Cubic ScFeIrRh from first principles

The starting structure is a calculated one from the Alexandria database (agm001383813).

How was it computed?
We optimised the atoms and lattice with plane-wave PBEsol in VASP, keeping the symmetry. We then ran r2SCAN (GPAW) on the result. For comparison we relaxed it with the machine-learned potential PET-OMat-S.

Computing times, on virtual CPUs of a shared Intel Xeon server
Method | k-points | One run
PBEsol (VASP) | 10×10×10 | not given
r2SCAN (GPAW) | 10×10×10 | 3.2 min on 6 CPUs
r2SCAN (VASP) | 10×10×10 | not given
PET-OMat-S | n/a | under 1 s on 1 CPU
PBEsol+DMFT (w2dynamics) | 10×10×10 | not given
One run is the wall time to compute the 4-atom cell from scratch, at fixed geometry with those k-points, plus any analysis of its bands, orbitals and charges, which differs between methods. DMFT's k-points and times are for primitive cells, which can have fewer atoms, and one run covers its bands and all the iterations of its loop.

The density of states is a broadened average over interpolated bands, and can be 20% or more from the value at the Fermi level itself. Bulk ScFeIrRh was computed with parallel spins. At its relaxed geometry under PBEsol, one antiparallel start ends about 40 meV per magnetic atom higher, and no other order was tried.

Where are the atoms?
The crystal is cubic (F-43m). Its primitive cell in POSCAR format:
ScFeIrRh
1.0
0 3.0778 3.0778
3.0778 0 3.0778
3.0778 3.0778 0
Sc Fe Rh Ir
1 1 1 1
Direct
0 0 0
0.5 0.5 0.5
0.75 0.75 0.75
0.25 0.25 0.25

What does the calculation predict?
Property | PBEsol | PET-OMat-S | r2SCAN
Formation energy (eV/atom) | −0.425 | −0.461 | n/a
Spin moment per atom (μB) | 1.11 | n/a | 1.16
Volume per atom (Å³) | 14.58 | 15.25 | n/a
Bulk modulus (GPa) | 198 | 173 | n/a
Density of states at E_F (states/eV per atom) | 0.66 | n/a | 0.44
Shear modulus (GPa) | 73 | 64 | n/a
Debye temperature from elasticity (K) | 349 | 329 | n/a
Highest phonon at Γ (cm⁻¹) | 272 | 257 | n/a

It has no band gap in PBEsol, and the states at the Fermi level are mainly Fe d and Rh d. r2SCAN in the program VASP disagrees on the formation energy, giving −0.606 eV/atom. Dynamical mean-field theory (PBEsol+DMFT in w2dynamics; U = 6.6 eV and J = 0.82 eV on Fe d; U = 4.5 eV and J = 0.67 eV on Rh d) describes the paramagnet at 600 K. Such results depend on U and J. The paramagnet is a bad metal, in which d electrons of Fe scatter too strongly to form quasiparticles, so it has no mass enhancement. It has unscreened d moments of up to 2.9 μB.

What is known of its stability?
At 0 K, PBEsol finds no imaginary vibration at the zone centre.